Ca2MnZn2Ga9 (C222)

The starting structure is that of Ca2Au9Zn3 (C222), with the Zn on one of its sites replaced by Mn, and Au replaced by Ga.

VASP relaxed the atoms and the lattice in PBE, with PBE PAW potentials (Ca_pv, Mn_pv, Zn, Ga_d), a 520 eV cutoff, Gaussian smearing of 0.1 eV and 6×6×3 k-points along the computed cell's own vectors. The spins are collinear and spin–orbit coupling is left out, so no moment has an orbital part. An atom's moment is the part within a sphere round it, so the atoms' moments needn't add up to the cell's. In a test, such moments on V to Ni lay typically 0.2 to 0.4 μB from measured ordered moments. In a test, a search of spin orders like the one below ended with antiparallel spins for three in four known antiferromagnets, and with parallel ones for seven in eight ferromagnets.

Computing times, on virtual CPUs of a shared Intel Xeon server
Method | k-points | Work | Runs | Total CPU time
PBE (VASP) | 6×6×3 | 1 cell of 14 atoms, relaxed | 7 | 11 h
A total includes any relaxation, mostly from another method's geometry, and further runs for band edges, spin states, other properties or references, whose cells and meshes can differ.

A machine-learned potential finds that the relaxed structure, once disturbed, distorts and gains about 23 meV per atom or more. The PBE formation energy is against the pure elements, each relaxed by the same method, and has no fitted corrections. In a test on known compounds, such values lay typically 0.05 eV per atom from measured enthalpies, and over 0.18 in one case of ten. It doesn't show whether the crystal is stable against other compounds.

The crystal is orthorhombic, C222 (No. 21), with a = 5.043 Å, b = 10.182 Å, c = 10.279 Å. These and the sites are of the conventional cell, and the computed one has 14 atoms.

Element | Site | Position | Spin moment in PBE (μB)
Ca | 4k | 1/4, 3/4, 0.2477 | 0.00
Mn | 2c | 0, 1/2, 1/2 | 3.31
Zn | 2d | 0, 0, 1/2 | −0.05
Zn | 2a | 0, 0, 0 | 0.01
Ga | 4k | 1/4, 1/4, 0.0638 | 0.01
Ga | 4k | 1/4, 1/4, 0.4512 | −0.01
Ga | 8l | 0.2509, 0.0574, 0.2646 | 0.00
Ga | 2b | 0, 1/2, 0 | 0.01

Property | Method and value
Net spin moment of the 14-atom cell | PBE gives 3.41 μB
Formation energy | PBE gives −0.181 eV/atom
Volume | PBE gives 18.85 Å³ per atom

In PBE the state given has parallel spins, and no gap or one of under 0.1 eV. Its spins started with sizes of 4 μB on Mn. The crystal was first relaxed from a start with parallel spins, and two other patterns of signs were then tried at that geometry. The first state is the one given. The nearest other had antiparallel spins that cancel, and lay 10 meV per atom of Mn above it. So small a difference leaves the true order open. The relaxation kept the symmetry of the atoms and their starting spins. Any distortions of under 0.02 Å were then averaged out.